Relaxed structures from a DFT study of As on F's site in MgF2 (P42/mnm)

They can include metastable forms and reference structures, such as a clean host or a free molecule. Learned potentials proposed many of the starting structures, and made any amorphous part.

A periodic cell (AsF51Mg26, charge +4), relaxed in r2SCAN:
78
Lattice="9.2388 0 -3.0447 0 4.6194 -9.1341 4.6194 9.2388 0" pbc="T T T"
F 10.374 13.078 -10.833
F 8.163 5.441 -10.722
F 10.051 8.486 -10.701
Mg 6.98 7.088 -10.631
F 8.249 10.21 -10.595
Mg 11.527 11.339 -10.627
Mg 4.949 4.63 -9.228
Mg 9.123 4.618 -9.192
F 3.232 7.695 -9.198
Mg 4.696 9.197 -9.16
F 12.514 12.341 -9.229
F 6.048 6.153 -9.148
F 7.892 7.867 -9.116
Mg 9.209 9.266 -9.116
F 5.989 10.679 -9.11
F 10.574 10.669 -9.101
F 7.713 12.649 -9.07
As 1.914 4.962 -8.716
F 3.61 5.375 -7.844
F 1.09 3.742 -7.693
F 5.602 3.742 -7.661
F 8.359 5.573 -7.7
F 10.281 8.296 -7.676
Mg 6.996 6.99 -7.584
F 5.586 8.405 -7.583
F 3.446 9.693 -7.554
F 8.39 10.072 -7.571
F 12.946 10.078 -7.562
Mg 6.994 11.312 -7.565
Mg 11.598 11.511 -7.615
Mg 2.506 7.797 -7.468
F 1.462 6.027 -7.022
F 3.246 3.207 -6.218
F 7.927 3.234 -6.187
Mg 9.249 4.666 -6.155
F 5.948 6.106 -6.15
Mg 4.654 4.609 -6.112
F 10.624 6.078 -6.091
F 7.952 7.82 -6.054
Mg 9.369 9.202 -6.084
F 5.927 10.718 -6.102
F 10.666 10.676 -6.078
F 3.436 7.729 -5.87
Mg 4.749 9.208 -5.95
Mg 2.318 2.365 -4.654
Mg 6.971 2.486 -4.666
F 0.99 3.855 -4.697
F 8.306 10.125 -4.654
F 5.598 3.807 -4.621
F 10.171 3.767 -4.562
F 3.635 5.464 -4.614
F 8.264 5.512 -4.637
Mg 6.924 6.937 -4.595
F 8.234 0.945 -4.516
Mg 11.557 6.722 -4.53
Mg 2.49 7.004 -4.361
F 5.646 8.414 -4.427
F 10.418 8.462 -4.39
F 3.373 3.185 -3.221
F 7.84 3.243 -3.065
Mg 4.659 4.638 -3.109
Mg 9.106 4.714 -3.081
F 5.938 6.088 -3.077
Mg 9.044 9.302 -3.089
Mg 11.931 9.257 -3.125
F 6.002 1.449 -3.046
F 1.429 1.516 -3.031
F 10.541 6.019 -3.028
F 12.556 7.502 -2.976
F 7.869 7.791 -3.008
Mg 4.671 9.318 -2.923
F 3.364 7.793 -2.819
Mg 2.422 2.57 -1.736
F 5.572 3.767 -1.561
Mg 6.831 6.886 -1.58
F 3.635 5.318 -1.523
F 3.645 0.872 -1.444
F 5.718 8.526 -1.321

A periodic cell (AsF51Mg26, charge -1, atomic moments summing to 0.5 μB), relaxed in r2SCAN:
78
Lattice="9.2388 0 -3.0447 0 4.6194 -9.1341 4.6194 9.2388 0" pbc="T T T"
Mg 6.92 6.89 -10.657
F 8.326 10.113 -10.661
F 7.967 5.242 -10.573
Mg 11.459 11.45 -10.583
F 10.132 12.936 -10.632
F 10.343 8.583 -10.524
Mg 9.259 4.644 -9.207
As 1.104 6.091 -9.161
F 7.901 7.793 -9.159
Mg 4.611 4.684 -9.129
F 5.961 6.112 -9.101
F 3.442 7.906 -9.132
Mg 4.708 9.3 -9.117
Mg 9.227 9.26 -9.105
F 6.094 10.629 -9.141
F 12.474 12.371 -9.099
F 7.854 12.489 -9.137
F 10.671 6.055 -9.024
F 10.567 10.697 -9.028
F 8.287 5.495 -7.653
F 5.582 3.768 -7.618
Mg 6.948 6.941 -7.613
F 5.618 8.394 -7.569
F 10.188 8.378 -7.601
F 3.714 10.115 -7.561
F 8.3 10.132 -7.602
F 12.958 10.139 -7.565
Mg 6.947 11.568 -7.626
Mg 11.576 11.566 -7.577
F 5.379 12.718 -7.578
F 3.813 5.598 -7.548
Mg 2.475 7.092 -7.512
Mg 9.236 4.638 -6.153
F 10.566 6.085 -6.174
F 3.258 3.253 -6.141
Mg 4.676 4.641 -6.085
F 6.065 6.048 -6.076
F 7.895 7.824 -6.097
Mg 9.267 9.247 -6.093
F 6.087 10.633 -6.098
F 10.564 10.721 -6.114
F 7.909 3.175 -6.05
F 3.339 7.876 -5.983
Mg 4.692 9.282 -6.027
F 10.367 3.987 -4.723
F 12.585 9.85 -4.66
Mg 2.353 2.34 -4.631
Mg 6.937 2.265 -4.568
F 0.936 3.732 -4.621
F 5.608 3.738 -4.595
F 3.767 5.544 -4.569
F 8.333 5.49 -4.579
Mg 11.467 6.813 -4.611
Mg 6.984 6.936 -4.565
F 10.144 8.305 -4.575
F 8.363 10.148 -4.592
Mg 2.354 6.955 -4.548
F 5.593 8.342 -4.529
F 1.46 1.432 -3.196
F 3.351 3.26 -3.192
F 5.973 1.44 -3.06
Mg 9.316 4.51 -3.059
Mg 4.712 4.658 -3.069
F 6.099 6.005 -3.071
Mg 9.266 9.232 -3.055
F 7.829 3.21 -3.043
F 10.532 6.011 -3.032
F 12.311 7.557 -3.033
F 3.25 7.75 -3.037
F 7.866 7.853 -3.034
Mg 13.547 8.895 -3.044
Mg 4.67 9.265 -2.967
F 3.816 0.976 -1.579
Mg 2.503 2.498 -1.645
F 3.719 5.485 -1.552
F 5.399 8.086 -1.553
F 5.607 3.757 -1.538
Mg 6.97 6.924 -1.536

A periodic cell (AsF127Mg64, charge -1, atomic moments summing to 0.5 μB), relaxed in r2SCAN:
192
Lattice="-9.2388 -9.2388 0 9.2388 -9.2388 0 0 -9.2388 12.1788" pbc="T T T"
F -1.427 -15.269 0.002
Mg 0.076 -13.927 0.001
F -3.236 -12.46 0.001
F 5.952 -12.49 -0.001
F 1.373 -12.414 0.002
F 3.209 -10.67 0
F -6.057 -10.626 0.002
F -1.398 -10.645 0.001
Mg 4.594 -9.273 0.001
Mg -4.66 -9.197 0.002
Mg -0.006 -9.246 0.001
F -3.208 -7.838 0.002
F 1.384 -7.84 0.001
F 5.919 -7.815 0.002
F -5.844 -5.972 0.002
F -1.406 -6.044 0.002
F 3.22 -6.031 0.001
Mg -4.594 -4.598 0.001
Mg -0.025 -4.642 0.002
Mg 4.624 -4.632 0.001
F 1.411 -3.293 0.003
F -1.581 -1.666 0.004
Mg -0.328 -0.359 0.004
Mg -2.337 -16.214 1.52
F -3.707 -14.767 1.525
F -5.53 -12.953 1.516
F -0.93 -12.972 1.511
Mg -6.955 -11.575 1.52
Mg -2.312 -11.56 1.51
Mg 2.287 -11.566 1.54
F -3.715 -10.157 1.514
F 5.487 -10.187 1.539
F 0.911 -10.137 1.529
F 3.675 -8.357 1.523
F -0.916 -8.34 1.529
Mg -2.317 -6.94 1.536
Mg 2.302 -6.938 1.515
F 0.899 -5.55 1.523
F -0.958 -3.775 1.543
F -1.291 -17.86 1.616
F 1.086 -14.519 1.642
F 3.704 -12.956 1.566
Mg 6.853 -11.627 1.593
F -8.524 -10.423 1.575
F -5.413 -8.255 1.591
F -3.676 -5.502 1.571
Mg 2.455 -16.018 1.655
Mg 0.001 -18.465 2.984
F -1.367 -15.297 3.018
Mg -4.62 -13.86 3.034
F -3.226 -12.455 3.037
F -1.397 -10.65 3.038
F -6.037 -10.631 3.024
Mg 4.606 -9.244 3.049
F 1.387 -7.839 3.035
F 3.221 -6.027 3.031
F -3.318 -17.02 3.077
Mg -0.011 -13.828 3.066
Mg 4.633 -13.847 3.092
F -7.809 -12.526 3.064
F 5.987 -12.471 3.118
F 1.352 -12.379 3.105
F 7.821 -10.72 3.095
F 3.216 -10.645 3.06
Mg -4.608 -9.246 3.058
Mg -0.004 -9.246 3.057
F -3.194 -7.853 3.078
F -1.388 -6.044 3.063
Mg -0.004 -4.635 3.051
F 1.418 -17.068 3.193
F 3.293 -15.236 3.199
Mg -6.94 -11.544 4.549
Mg 2.305 -6.937 4.54
F 0.894 -19.4 4.553
F -0.94 -17.594 4.553
F 3.728 -17.569 4.596
Mg -2.307 -16.172 4.55
Mg 2.311 -16.17 4.641
F 5.558 -14.756 4.612
F -3.687 -14.745 4.555
F 0.927 -14.738 4.594
F -0.938 -12.962 4.582
F 8.314 -12.977 4.581
F -5.525 -12.939 4.551
F 3.704 -12.938 4.609
Mg 6.934 -11.551 4.606
Mg -2.313 -11.549 4.553
Mg 2.308 -11.531 4.595
F -3.707 -10.156 4.571
F 0.915 -10.129 4.59
F 5.526 -10.149 4.575
F -0.914 -8.341 4.582
F 3.683 -8.35 4.571
Mg -2.301 -6.934 4.589
F 0.909 -5.542 4.569
F -6.005 -15.258 6.037
F 1.389 -21.686 6.072
F -1.398 -19.886 6.117
Mg -0.007 -18.479 6.063
F -3.223 -17.074 6.076
F 1.385 -17.076 6.128
F 6.018 -17.076 6.106
F -1.383 -15.276 6.071
F 3.231 -15.261 6.143
Mg -4.616 -13.85 6.065
Mg 0.004 -13.862 6.096
Mg 4.621 -13.853 6.115
F -3.228 -12.446 6.068
F 1.391 -12.45 6.109
F 6.008 -12.449 6.112
F -6.019 -10.636 6.066
F -1.395 -10.645 6.065
F 3.222 -10.638 6.114
Mg -4.615 -9.24 6.096
Mg -0.003 -9.239 6.12
Mg 4.624 -9.239 6.085
F 1.388 -7.834 6.051
F -1.383 -6.037 6.109
Mg 0.003 -4.622 6.085
Mg -6.925 -16.168 7.537
F -0.94 -22.203 7.599
Mg -2.317 -20.791 7.629
Mg 2.308 -20.767 7.586
F -3.708 -19.396 7.61
F 0.913 -19.366 7.591
F -5.509 -17.567 7.584
F -0.917 -17.58 7.6
F 3.682 -17.59 7.609
Mg -2.301 -16.17 7.593
Mg 2.303 -16.179 7.64
Mg 6.934 -16.173 7.631
F 0.907 -14.784 7.613
F -8.311 -14.737 7.587
F -3.678 -14.75 7.568
F 5.552 -14.747 7.625
F -0.924 -12.978 7.6
F -5.533 -12.933 7.571
F 3.715 -12.941 7.63
Mg -2.302 -11.549 7.574
Mg 2.301 -11.545 7.632
F 0.897 -10.161 7.628
F -3.713 -10.15 7.605
F -0.936 -8.353 7.629
F -7.816 -17.068 8.982
F -5.944 -15.232 8.981
Mg -0.011 -23.066 9.114
F -3.227 -21.695 9.145
F 1.35 -21.615 9.074
F -1.397 -19.891 9.142
F 3.216 -19.883 9.121
Mg -4.608 -18.484 9.124
Mg -0.006 -18.485 9.125
Mg 4.607 -18.483 9.132
F -3.194 -17.089 9.103
F 1.386 -17.08 9.146
F 5.921 -17.02 9.102
F -1.388 -15.281 9.12
F 3.221 -15.267 9.148
Mg -0.003 -13.874 9.131
Mg 4.619 -13.863 9.146
Mg -4.604 -13.842 9.087
F -3.25 -12.467 9.064
F 1.433 -12.529 9.117
F -1.415 -10.719 9.085
F 7.874 -15.299 9.165
F 3.202 -10.631 9.159
Mg 0.006 -9.224 9.201
F 1.092 -23.751 10.537
Mg -6.779 -16.012 10.527
F 3.702 -22.195 10.614
Mg 2.286 -20.806 10.64
F 5.487 -19.425 10.642
F 7.942 -17.866 10.566
F -5.41 -17.49 10.591
Mg -2.317 -16.179 10.646
F -3.677 -14.741 10.609
F -0.956 -13.012 10.64
Mg -2.381 -11.623 10.588
F 0.714 -10.427 10.608
F -0.93 -22.213 10.671
Mg -2.312 -20.8 10.671
F -3.714 -19.396 10.668
F 0.91 -19.377 10.652
F -0.917 -17.579 10.652
F 3.675 -17.596 10.659
Mg 2.302 -16.178 10.665
Mg 6.903 -16.216 10.662
F 0.899 -14.79 10.659
F 5.532 -14.768 10.656
F 3.709 -12.954 10.665
Mg 2.284 -11.576 10.662
As 1.087 -26.267 12.161

A periodic cell (AsF51Mg26, charge +3, atomic moments summing to 0.6 μB), relaxed in r2SCAN:
78
Lattice="9.2388 0 -3.0447 0 4.6194 -9.1341 4.6194 9.2388 0" pbc="T T T"
F 10.373 13.116 -10.836
F 8.177 5.475 -10.664
F 10.233 8.249 -10.689
Mg 6.941 7.117 -10.57
F 8.371 10.01 -10.623
Mg 11.577 11.361 -10.618
F 10.643 6.043 -9.218
F 7.957 12.437 -9.187
F 12.511 12.428 -9.216
Mg 4.715 4.655 -9.134
Mg 9.206 4.654 -9.065
As 0.82 4.953 -9.137
F 6.033 6.095 -9.147
F 3.24 7.77 -9.133
F 7.938 7.806 -9.078
Mg 4.671 9.246 -9.116
Mg 9.339 9.158 -9.104
F 10.629 10.638 -9.115
F 6.046 10.685 -9.121
F 1.111 3.837 -7.737
F 3.684 5.529 -7.66
F 5.591 3.754 -7.633
F 8.317 5.52 -7.588
Mg 6.979 6.95 -7.56
F 5.595 8.346 -7.609
F 10.249 8.321 -7.562
F 3.691 9.997 -7.587
F 8.408 10.075 -7.616
F 12.985 10.181 -7.63
Mg 7.109 11.464 -7.634
Mg 11.575 11.562 -7.628
Mg 2.548 7.093 -7.451
F 6.025 10.718 -6.165
F 3.273 3.222 -6.14
F 7.905 3.208 -6.13
Mg 9.24 4.619 -6.082
Mg 4.631 4.654 -6.114
F 10.609 6.019 -6.08
F 5.999 6.079 -6.087
Mg 9.314 9.237 -6.082
Mg 4.728 9.255 -6.064
F 10.654 10.687 -6.067
F 7.955 7.802 -6.017
F 3.341 7.86 -5.928
Mg 2.306 2.336 -4.637
Mg 6.916 2.498 -4.643
F 0.94 3.741 -4.579
F 5.587 3.839 -4.585
F 3.694 5.53 -4.587
Mg 11.553 6.753 -4.576
Mg 6.941 6.905 -4.558
F 8.298 10.127 -4.615
F 12.793 10.097 -4.553
F 10.195 3.668 -4.548
F 8.306 5.452 -4.533
Mg 2.336 6.905 -4.519
F 5.632 8.403 -4.513
F 10.386 8.483 -4.364
F 3.338 3.214 -3.196
Mg 4.646 4.688 -3.083
Mg 4.583 9.269 -3.101
F 1.423 1.426 -2.957
F 5.97 1.506 -3.04
F 7.904 3.133 -3.041
Mg 9.264 4.572 -3.041
F 10.601 5.996 -3.025
F 5.995 6.098 -2.993
F 12.553 7.578 -3.031
F 7.892 7.762 -3.003
Mg 9.002 9.297 -3.048
Mg 11.768 9.257 -3.037
F 3.289 7.785 -2.942
Mg 2.501 2.513 -1.666
F 3.664 0.92 -1.472
F 5.557 3.791 -1.538
F 3.655 5.381 -1.519
Mg 7.057 6.789 -1.509
F 5.719 8.453 -1.406

A periodic cell (AsF127Mg64, charge +3, atomic moments summing to 0.6 μB), relaxed in r2SCAN:
192
Lattice="-9.2388 -9.2388 0 9.2388 -9.2388 0 0 -9.2388 12.1788" pbc="T T T"
F -1.368 -15.313 0
Mg 0.003 -13.844 0
F -3.219 -12.457 -0.001
F -1.382 -10.664 -0.001
F 3.245 -10.717 -0.001
F -6.086 -10.601 -0.001
Mg 4.37 -9.196 0.001
Mg 7.144 -9.211 -0.001
As -8.391 -8.896 -0.001
F 1.456 -7.869 -0.001
F -3.253 -7.816 -0.001
F -6.077 -6.094 0
Mg 0.024 -4.675 0
F -1.305 -1.645 0
F 5.763 -9.996 1.319
F -8.242 -10.061 1.395
F -1.105 -17.617 1.524
F 0.92 -14.84 1.492
F -3.704 -14.706 1.531
F -5.513 -12.982 1.508
F -0.915 -13 1.528
F 3.674 -13.027 1.525
Mg -6.857 -11.656 1.535
Mg 2.298 -11.584 1.533
Mg -2.305 -11.549 1.522
F -3.739 -10.151 1.511
F 0.942 -10.157 1.514
F -5.606 -8.325 1.495
F -0.907 -8.34 1.502
Mg -2.304 -6.941 1.521
Mg 2.313 -6.921 1.532
F -3.739 -5.538 1.534
F 0.955 -5.518 1.518
F -0.906 -3.799 1.524
Mg -2.324 -15.984 1.615
Mg 6.944 -11.727 1.555
F 3.713 -8.346 1.571
Mg 2.478 -15.999 1.685
F 1.351 -17.072 2.935
F -3.218 -17.031 3.041
F 1.422 -12.475 3.048
F -7.881 -12.407 3.015
F -3.227 -12.446 3.037
F 3.309 -10.669 2.994
F 7.867 -10.664 2.978
F -6.054 -10.632 3.007
F -1.387 -10.647 3.028
Mg -4.621 -9.253 3.048
Mg 0.004 -9.238 3.024
F -3.258 -7.829 3.023
F 1.401 -7.831 3.034
F -1.391 -6.033 3.029
F 3.245 -6.022 3.035
Mg -0.097 -18.426 3.142
F -1.351 -15.261 3.101
Mg -4.625 -13.837 3.072
Mg 0.017 -13.84 3.074
Mg 4.641 -13.836 3.093
F 5.985 -12.416 3.059
Mg 4.639 -9.208 3.089
Mg 0.02 -4.655 3.057
F 3.259 -15.228 3.195
F 0.897 -19.346 4.547
F 3.662 -17.593 4.541
F 8.328 -12.945 4.541
F 0.938 -10.142 4.532
F -0.924 -8.339 4.537
Mg -2.312 -6.93 4.545
Mg 2.319 -6.926 4.549
F -0.949 -17.554 4.62
Mg 2.295 -16.183 4.639
Mg -2.329 -16.139 4.629
F 0.915 -14.783 4.57
F -3.7 -14.742 4.563
F 5.562 -14.735 4.58
F -5.554 -12.929 4.555
F -0.906 -12.947 4.573
F 3.72 -12.923 4.584
Mg -6.946 -11.529 4.578
Mg -2.303 -11.543 4.556
Mg 2.33 -11.534 4.565
Mg 6.943 -11.549 4.597
F -3.71 -10.146 4.557
F 5.577 -10.118 4.554
F 3.71 -8.335 4.577
F 0.937 -5.513 4.567
Mg 0.001 -9.242 6.034
F 1.387 -21.671 6.091
F -1.38 -19.88 6.093
F 3.221 -19.862 6.086
Mg -4.616 -18.476 6.106
Mg 0 -18.482 6.143
F -3.244 -17.061 6.116
F 1.384 -17.083 6.115
F 5.995 -17.061 6.061
F -6.004 -15.265 6.065
F -1.386 -15.255 6.119
F 3.233 -15.265 6.113
Mg -9.236 -13.847 6.08
Mg -4.623 -13.842 6.079
Mg 0.004 -13.848 6.097
Mg 4.615 -13.843 6.097
F -3.223 -12.439 6.079
F 1.387 -12.431 6.086
F 6.014 -12.439 6.098
F -1.378 -10.641 6.083
F 3.221 -10.623 6.091
Mg -4.616 -9.237 6.071
F 1.385 -7.843 6.062
F -1.387 -6.015 6.058
Mg -6.944 -16.182 7.538
Mg 6.911 -16.138 7.548
F -0.907 -22.186 7.605
Mg -2.303 -20.782 7.62
Mg 2.331 -20.774 7.612
F -3.711 -19.386 7.62
F 0.937 -19.383 7.644
F -5.576 -17.593 7.636
F -0.925 -17.58 7.64
F 3.712 -17.576 7.6
Mg -2.312 -16.17 7.633
Mg 2.319 -16.167 7.628
F -8.324 -14.784 7.606
F 0.938 -14.753 7.61
F -3.676 -14.735 7.595
F 5.539 -14.743 7.613
F -5.517 -12.923 7.593
F -0.91 -12.946 7.636
F 3.685 -12.93 7.621
Mg -2.294 -11.548 7.58
Mg 2.293 -11.53 7.6
F -3.661 -10.116 7.623
F 0.898 -10.106 7.629
F -0.947 -8.313 7.558
F -5.979 -15.226 8.981
Mg -0.095 -9.187 9.035
Mg 0.017 -23.08 9.103
F -3.226 -21.687 9.139
F 1.423 -21.715 9.129
F -1.385 -19.889 9.149
Mg -4.62 -18.492 9.13
Mg 4.641 -18.446 9.089
F 1.402 -17.071 9.143
F 6.023 -17.031 9.136
F -1.391 -15.272 9.147
F 3.246 -15.262 9.142
F 7.888 -15.261 9.077
Mg 0.02 -13.896 9.119
Mg -4.595 -13.836 9.085
Mg 4.614 -13.837 9.104
F -3.251 -12.415 9.117
F 3.31 -19.908 9.182
Mg 0.004 -18.478 9.154
F -7.886 -17.073 9.243
F -3.259 -17.069 9.152
F 1.358 -12.409 9.162
F -1.369 -10.664 9.199
F 3.186 -10.632 9.171
Mg -6.76 -15.997 10.492
F -0.914 -22.241 10.649
Mg 2.3 -20.824 10.644
F 3.714 -17.585 10.608
Mg 2.312 -16.161 10.644
Mg 6.916 -15.984 10.563
F -3.74 -14.779 10.643
F 5.536 -14.706 10.644
Mg -2.294 -11.728 10.622
Mg 2.382 -11.656 10.641
F 0.919 -24.082 10.689
F 3.674 -22.265 10.651
Mg -2.304 -20.789 10.655
F -3.736 -19.391 10.664
F 0.944 -19.397 10.662
F -5.607 -17.563 10.681
F -0.908 -17.579 10.674
F 8.135 -17.617 10.654
Mg -2.305 -16.181 10.653
F 0.954 -14.757 10.659
F -0.903 -13.037 10.654
F 3.726 -12.982 10.668
F 0.995 -10.062 10.784
F 5.764 -19.236 10.858
Mg -4.608 -23.099 12.177
F 1.405 -21.728 12.177
F 5.977 -21.716 12.177
Mg -4.594 -18.474 12.176
Mg 0.013 -18.491 12.177
F 5.967 -16.966 12.177
F -1.402 -15.274 12.177
F 3.274 -15.305 12.177
Mg -4.633 -13.893 12.177
F 1.388 -12.429 12.177

A periodic cell (AsF51Mg26, charge +3, atomic moments summing to 0.6 μB), relaxed in r2SCAN:
78
Lattice="9.2388 0 -3.0447 0 4.6194 -9.1341 4.6194 9.2388 0" pbc="T T T"
F 8.437 5.682 -10.741
F 10.156 8.234 -10.663
Mg 6.843 7.043 -10.647
F 8.449 10.154 -10.622
Mg 11.37 11.582 -10.594
F 10.036 12.972 -10.632
F 12.422 12.519 -9.176
Mg 4.636 4.677 -9.105
F 6.043 6.061 -9.148
F 3.146 7.833 -9.107
F 7.803 7.89 -9.149
Mg 4.666 9.051 -9.104
Mg 9.294 9.189 -9.101
F 6.135 10.612 -9.124
F 10.721 10.566 -9.097
Mg 4.652 11.786 -9.108
F 7.812 12.531 -9.119
Mg 9.293 4.564 -9.042
F 3.882 10.383 -7.779
F 5.505 3.718 -7.604
F 3.696 5.614 -7.625
F 8.382 5.553 -7.626
Mg 6.982 6.941 -7.591
F 5.492 8.307 -7.564
F 10.139 8.284 -7.573
F 8.438 10.173 -7.615
F 13.051 10.247 -7.576
Mg 11.565 11.575 -7.586
F 5.494 12.768 -7.581
Mg 11.556 6.968 -7.548
Mg 7.16 11.568 -7.534
Mg 2.476 7.094 -7.418
Mg 9.221 4.623 -6.065
Mg 4.65 4.698 -6.081
F 1.455 6.002 -6.125
F 6.077 6.03 -6.096
F 10.69 5.959 -6.067
F 7.844 7.894 -6.097
Mg 9.253 9.268 -6.068
F 6.128 10.656 -6.109
F 3.239 3.33 -6.045
F 7.813 3.26 -6.049
F 12.429 7.91 -5.985
F 3.237 8.023 -5.971
Mg 4.714 9.33 -6.045
F 10.703 10.626 -6.05
Mg 2.339 2.352 -4.562
Mg 6.809 2.437 -4.569
F 3.771 5.686 -4.572
Mg 6.977 6.962 -4.586
Mg 11.367 6.963 -4.564
F 5.564 8.34 -4.567
F 8.368 10.252 -4.552
F 10.138 3.649 -4.526
F 0.886 3.657 -4.513
F 5.505 3.813 -4.539
F 8.384 5.565 -4.542
F 10.074 8.359 -4.542
F 8.435 1.063 -4.436
F 3.228 3.411 -3.101
Mg 4.645 4.787 -3.068
F 7.847 7.928 -3.067
Mg 4.668 9.203 -3.098
As 9.57 0.796 -3.027
F 1.453 1.392 -2.956
F 6.053 1.43 -3.024
F 7.843 3.226 -3.031
Mg 9.248 4.62 -3.036
F 10.662 5.968 -3.015
F 6.117 6.053 -3.004
F 12.209 7.938 -3.008
Mg 9.22 9.323 -3.034
Mg 2.447 2.49 -1.657
F 5.442 3.75 -1.566
Mg 7.157 6.939 -1.575
F 3.682 1.01 -1.468
F 5.486 8.17 -1.499
F 3.863 5.784 -1.309

A periodic cell (AsF127Mg64, charge +3, atomic moments summing to 0.6 μB), relaxed in r2SCAN:
192
Lattice="-9.2388 -9.2388 0 9.2388 -9.2388 0 0 -9.2388 12.1788" pbc="T T T"
As 0.331 -17.632 -0.001
F -1.362 -15.324 0
F 3.148 -15.312 0.001
Mg 4.59 -13.87 0
Mg -4.621 -13.838 0
Mg 0.003 -13.832 0.002
F 1.422 -12.492 0
F -3.217 -12.449 0
F -6.069 -10.597 0.001
F -1.419 -10.621 0
F 3.208 -10.643 0
F 7.594 -10.543 0
Mg -4.599 -9.226 0
Mg -0.009 -9.224 0
Mg 4.565 -9.213 0
F -3.244 -7.824 0
F 1.375 -7.781 0
F 6.045 -7.845 0
F -1.471 -5.988 0.001
F 3.176 -5.961 0
Mg 0.05 -4.861 0.001
F -3.236 -3.259 0.001
F 1.512 -3.264 0
Mg 0.03 -2.09 0.001
F -0.753 -3.469 1.319
F -0.824 -17.469 1.403
Mg -2.419 -16.088 1.536
F 0.914 -14.844 1.496
F -3.743 -14.742 1.51
F -0.913 -12.974 1.514
F 3.7 -12.978 1.535
F -5.467 -12.939 1.535
Mg -2.308 -11.536 1.523
Mg 2.298 -11.542 1.522
F -8.373 -10.332 1.525
F -3.757 -10.145 1.529
F 0.902 -10.143 1.503
F 5.442 -10.138 1.526
F -5.598 -8.313 1.494
F -0.913 -8.294 1.514
F 3.721 -8.283 1.518
Mg -2.336 -6.934 1.534
Mg 2.32 -6.924 1.533
F -3.781 -5.56 1.527
Mg -6.739 -11.552 1.615
Mg 6.751 -11.53 1.557
F 0.901 -5.519 1.571
Mg 2.48 -15.996 1.687
F 1.409 -17.117 2.945
F -3.175 -17.112 3.016
F -1.394 -15.287 3.01
Mg -0.015 -13.856 3.05
F -3.209 -12.456 3.039
F 1.41 -12.493 3.024
F -7.792 -12.447 3.038
F -1.406 -10.622 3.028
F 3.207 -10.632 3.03
F 7.818 -10.606 2.977
Mg 0.004 -9.232 3.024
F -3.231 -7.81 3.047
F 1.41 -7.833 3.035
F 3.221 -5.993 3.037
F -1.425 -5.923 2.995
Mg 0.052 -18.563 3.145
Mg -4.597 -13.858 3.076
Mg 4.645 -13.833 3.093
F 6.063 -12.488 3.061
F -6.016 -10.585 3.104
Mg -4.597 -9.215 3.075
Mg 4.582 -9.217 3.059
Mg 0.035 -4.593 3.088
F 3.252 -15.213 3.196
F 0.887 -14.807 4.543
Mg 2.309 -11.547 4.548
F 0.901 -10.159 4.537
F 5.537 -10.142 4.542
F -0.903 -8.3 4.531
F 0.926 -19.419 4.621
F -0.873 -17.576 4.552
F 3.698 -17.554 4.572
Mg -2.292 -16.178 4.579
Mg 2.295 -16.179 4.64
F -3.69 -14.785 4.559
F 5.557 -14.755 4.585
F -5.507 -12.937 4.566
F -0.908 -12.945 4.558
F 3.74 -12.915 4.58
F 8.362 -12.896 4.554
Mg -6.899 -11.561 4.63
Mg -2.302 -11.537 4.557
Mg 6.931 -11.529 4.597
F -3.702 -10.136 4.573
F 3.725 -8.3 4.569
Mg -2.292 -6.904 4.567
Mg 2.314 -6.918 4.552
F 0.909 -5.521 4.576
Mg -0.003 -9.234 6.034
Mg 0.003 -23.091 6.106
F -1.398 -19.855 6.095
F 3.227 -19.861 6.119
Mg -4.607 -18.471 6.082
Mg -0.003 -18.473 6.145
Mg 4.631 -18.47 6.098
F -3.194 -17.083 6.093
F 1.391 -17.086 6.117
F -1.382 -15.253 6.088
F -6.022 -15.241 6.066
F 3.215 -15.24 6.114
Mg -4.603 -13.856 6.083
Mg 0.002 -13.851 6.075
Mg 4.636 -13.856 6.097
F -7.824 -12.477 6.116
F -3.201 -12.456 6.08
F 1.415 -12.476 6.064
F 6.039 -12.457 6.099
F -1.399 -10.615 6.085
F 3.227 -10.623 6.06
F -3.195 -7.844 6.087
F 1.393 -7.848 6.062
F -1.381 -6.015 6.091
Mg -6.943 -16.181 7.54
Mg 2.34 -11.559 7.55
F -0.908 -22.187 7.622
Mg -2.302 -20.777 7.622
Mg 2.31 -20.787 7.632
F -3.701 -19.377 7.606
F 0.901 -19.398 7.642
F -5.54 -17.556 7.608
F -0.903 -17.539 7.648
F 3.723 -17.539 7.61
Mg 2.312 -16.155 7.628
Mg 6.947 -16.178 7.6
Mg -2.291 -16.143 7.613
F -8.35 -14.809 7.636
F -3.681 -14.753 7.594
F 0.907 -14.758 7.605
F 5.549 -14.785 7.62
F -5.499 -12.915 7.6
F -0.878 -12.895 7.626
F 3.732 -12.936 7.614
Mg -2.309 -11.529 7.581
F 0.926 -10.178 7.558
F -3.703 -10.142 7.636
F -0.873 -8.337 7.627
F -5.985 -15.215 8.985
Mg 0.05 -9.324 9.035
Mg -0.014 -23.097 9.131
F -3.208 -21.696 9.141
F 3.206 -19.871 9.149
Mg -4.596 -18.455 9.104
Mg 4.581 -18.456 9.12
F 1.408 -17.071 9.144
F -3.231 -17.048 9.132
F 3.221 -15.231 9.143
Mg 4.641 -13.857 9.104
Mg -4.595 -13.833 9.086
Mg 0.032 -13.829 9.094
F -3.177 -12.487 9.118
F 1.446 -12.445 9.14
F 3.223 -10.584 9.076
F 1.41 -21.733 9.155
F -1.404 -19.864 9.151
Mg 0.004 -18.472 9.155
F -7.83 -17.118 9.236
F 6.062 -17.111 9.162
F 7.846 -15.289 9.17
F -1.426 -15.162 9.184
F -1.423 -10.606 9.201
Mg -6.758 -15.997 10.494
F 3.7 -22.217 10.645
Mg -2.336 -16.173 10.646
Mg 2.319 -16.161 10.645
Mg 6.818 -16.088 10.643
F 0.9 -14.757 10.608
F 3.772 -12.939 10.645
Mg 2.499 -11.552 10.565
Mg -2.489 -11.53 10.623
F 0.915 -24.084 10.685
F -0.912 -22.214 10.667
Mg -2.307 -20.777 10.656
Mg 2.298 -20.782 10.658
F -3.755 -19.384 10.651
F 0.903 -19.383 10.676
F 5.442 -19.377 10.653
F -5.598 -17.553 10.686
F -0.913 -17.533 10.664
F 3.72 -17.522 10.661
F -3.78 -14.798 10.653
F 5.496 -14.741 10.669
F 0.865 -10.331 10.657
F 8.412 -17.473 10.777
F -0.755 -12.708 10.858
